Relaxed structures: WMoS4

A uniaxial stress strained a sheet of WMoS4 in its plane, at right angles to a shortest lattice vector. Positive strain is tensile. The atoms and the rest of the lattice relaxed, so that the only stress is the imposed one.

A sheet of WMoS4, +0.5% uniaxial strain in its plane, at right angles to a shortest lattice vector, relaxed in PBEsol (VASP):
6
Lattice="5.6796 0 0 0 3.1429 0 0 0 16.6883" pbc="T T F"
S 5.215 0 6.613
S 2.418 1.571 7.022
W 4.568 1.571 8.277
Mo 1.143 0 8.416
S 3.312 0 9.67
S 0.494 1.571 10.074

A sheet of WMoS4, +1% uniaxial strain in its plane, at right angles to a shortest lattice vector, relaxed in PBEsol (VASP):
6
Lattice="5.7079 0 0 0 3.1406 0 0 0 16.6883" pbc="T T F"
S 5.243 0 6.614
S 2.433 1.57 7.027
W 4.592 1.57 8.278
Mo 1.146 0 8.416
S 3.327 0 9.665
S 0.494 1.57 10.072

A sheet of WMoS4, +1.5% uniaxial strain in its plane, at right angles to a shortest lattice vector, relaxed in PBEsol (VASP):
6
Lattice="5.7361 0 0 0 3.1383 0 0 0 16.6883" pbc="T T F"
S 5.27 0 6.616
S 2.447 1.569 7.032
W 4.616 1.569 8.278
Mo 1.15 0 8.415
S 3.342 0 9.66
S 0.494 1.569 10.07

A sheet of WMoS4, +1.5% uniaxial strain in its plane, at right angles to a shortest lattice vector, other dimensions held, relaxed in PBEsol (VASP):
6
Lattice="5.7361 0 0 0 3.145 0 0 0 16.6883" pbc="T T F"
S 5.27 0 6.618
S 2.446 1.573 7.034
W 4.616 1.573 8.278
Mo 1.15 0 8.415
S 3.343 0 9.659
S 0.494 1.573 10.069
